Relaxed structures: W6Mo

Films of W6Mo were cut with (001) or (101) faces. Each has the bulk's composition, and bare surfaces. Indices refer to the conventional cell of the ordered crystal (I4/mmm). On the cubic axes of the simpler crystal in which Mo and W aren't told apart, (001) is of the type {100} and (101) is of the type {710}. The in-plane lattice was held at the bulk's, and all atoms relaxed.

W6Mo (I4/mmm), relaxed in PBEsol:
{"group": "I4/mmm", "cell": {"a": 3.151, "c": 22.05}, "sites": [["Mo", "2a", 0, 0, 0], ["W", "4e", 0, 0, 0.1427], ["W", "4e", 0, 0, 0.2858], ["W", "4e", 0, 0, 0.4289]]}

The (001) surface of W6Mo (I4/mmm), 11.0 Å film, relaxed in r2SCAN:
7
Lattice="3.167 0 0 0 3.167 0 0 0 22.4442" pbc="T T F"
W 0 0 6.645
W 1.583 1.583 8.045
W 0 0 9.662
Mo 1.583 1.583 11.222
W 0 0 12.783
W 1.583 1.583 14.399
W 0 0 15.799

The (001) surface of W6Mo (I4/mmm), 11.0 Å film, relaxed in PBEsol:
7
Lattice="3.1509 0 0 0 3.1509 0 0 0 22.4442" pbc="T T F"
W 0 0 6.659
W 1.575 1.575 8.062
W 0 0 9.667
Mo 1.575 1.575 11.222
W 0 0 12.778
W 1.575 1.575 14.383
W 0 0 15.785

The (101) surface of W6Mo (I4/mmm), 9.4 Å film, relaxed in r2SCAN:
21
Lattice="11.2999 -0.0007 0 -0.4436 3.1358 0 0 0 21.9143" pbc="T T F"
W 9.787 1.384 6.696
W 6.702 0.948 7.095
W 3.52 0.498 7.561
Mo 0.364 0.052 7.806
W 8.173 2.755 8.26
W 5.082 2.318 8.668
W 2 1.882 9.124
W 10.214 1.445 9.634
W 7.098 1.004 10.118
W 3.985 0.564 10.538
Mo 0.887 0.125 10.957
W 8.645 2.822 11.376
W 5.532 2.382 11.796
W 2.416 1.941 12.281
W 10.63 1.504 12.79
W 7.548 1.068 13.246
W 4.457 0.63 13.654
Mo 1.409 0.199 14.108
W 9.11 2.888 14.353
W 5.928 2.438 14.819
W 2.843 2.001 15.219

The (101) surface of W6Mo (I4/mmm), 9.4 Å film, relaxed in PBEsol:
21
Lattice="11.2479 0 0 -0.4413 3.1199 0 0 0 21.9143" pbc="T T F"
W 9.737 1.377 6.717
W 6.673 0.944 7.104
W 3.504 0.496 7.569
Mo 0.376 0.053 7.823
W 8.14 2.743 8.281
W 5.058 2.307 8.681
W 1.983 1.872 9.138
W 10.168 1.438 9.636
W 7.064 0.999 10.117
W 3.966 0.561 10.532
Mo 0.883 0.125 10.957
W 8.606 2.809 11.382
W 5.508 2.37 11.797
W 2.404 1.931 12.278
W 10.589 1.498 12.776
W 7.514 1.063 13.234
W 4.431 0.627 13.634
Mo 1.39 0.197 14.091
W 9.068 2.874 14.346
W 5.899 2.426 14.811
W 2.835 1.992 15.198
